Relaxed structures: Zr2TiMo3N6

One point defect at a time was put into Zr2TiMo3N6: Zr vacancy (site 2 of 2); Zr-on-Mo antisite (site 1 of 3); Zr-on-Mo antisite (site 3 of 3). The perfect cell has 36 atoms. Its lattice was held, and the atoms relaxed.

A neutral Zr vacancy (site 2 of 2) in Zr2TiMo3N6 (P312), 36-atom cell, relaxed in r2SCAN:
{"group": "R32", "cell": {"a": 8.797, "c": 17.177}, "sites": [["Mo", "3b", 0, 0, 0.5], ["Mo", "6c", 0, 0, 0.1598], ["Mo", "9d", 0, 0.3411, 0], ["Mo", "9e", 0, 0.3328, 0.5], ["N", "18f", 0.1034, 0.5465, 0.7561], ["N", "18f", 0.1063, 0.5521, 0.4228], ["N", "18f", 0.1065, 0.5554, 0.0869], ["Ti", "9e", 0, 0.6697, 0.5], ["Zr", "6c", 0, 0, 0.3308], ["Zr", "9d", 0, 0.69, 0]]}

A neutral Zr vacancy (site 2 of 2) in Zr2TiMo3N6 (P312), 36-atom cell, relaxed in PBEsol:
{"group": "R32", "cell": {"a": 8.714, "c": 17.133}, "sites": [["Mo", "3b", 0, 0, 0.5], ["Mo", "6c", 0, 0, 0.1601], ["Mo", "9d", 0, 0.34, 0], ["Mo", "9e", 0, 0.3329, 0.5], ["N", "18f", 0.1041, 0.5458, 0.7553], ["N", "18f", 0.1066, 0.551, 0.4222], ["N", "18f", 0.1067, 0.5543, 0.0868], ["Ti", "9e", 0, 0.669, 0.5], ["Zr", "6c", 0, 0, 0.331], ["Zr", "9d", 0, 0.6871, 0]]}

A neutral Zr-on-Mo antisite (site 3 of 3) in Zr2TiMo3N6 (P312), 36-atom cell, relaxed in r2SCAN:
{"group": "R32", "cell": {"a": 8.797, "c": 17.177}, "sites": [["Mo", "3a", 0, 0, 0], ["Mo", "6c", 0, 0, 0.1658], ["Mo", "6c", 0, 0, 0.3324], ["Mo", "9d", 0, 0.6631, 0], ["N", "18f", 0.107, 0.2199, 0.2538], ["N", "18f", 0.1073, 0.2189, 0.9222], ["N", "18f", 0.1096, 0.553, 0.2545], ["Ti", "9d", 0, 0.3369, 0], ["Zr", "3b", 0, 0, 0.5], ["Zr", "9e", 0, 0.3401, 0.5], ["Zr", "9e", 0, 0.6619, 0.5]]}

A neutral Zr-on-Mo antisite (site 3 of 3) in Zr2TiMo3N6 (P312), 36-atom cell, relaxed in PBEsol:
{"group": "R32", "cell": {"a": 8.714, "c": 17.133}, "sites": [["Mo", "3a", 0, 0, 0], ["Mo", "6c", 0, 0, 0.166], ["Mo", "6c", 0, 0, 0.3324], ["Mo", "9d", 0, 0.665, 0], ["N", "18f", 0.1072, 0.2178, 0.9216], ["N", "18f", 0.1073, 0.2188, 0.2539], ["N", "18f", 0.1101, 0.5537, 0.255], ["Ti", "9d", 0, 0.3355, 0], ["Zr", "3b", 0, 0, 0.5], ["Zr", "9e", 0, 0.3387, 0.5], ["Zr", "9e", 0, 0.663, 0.5]]}
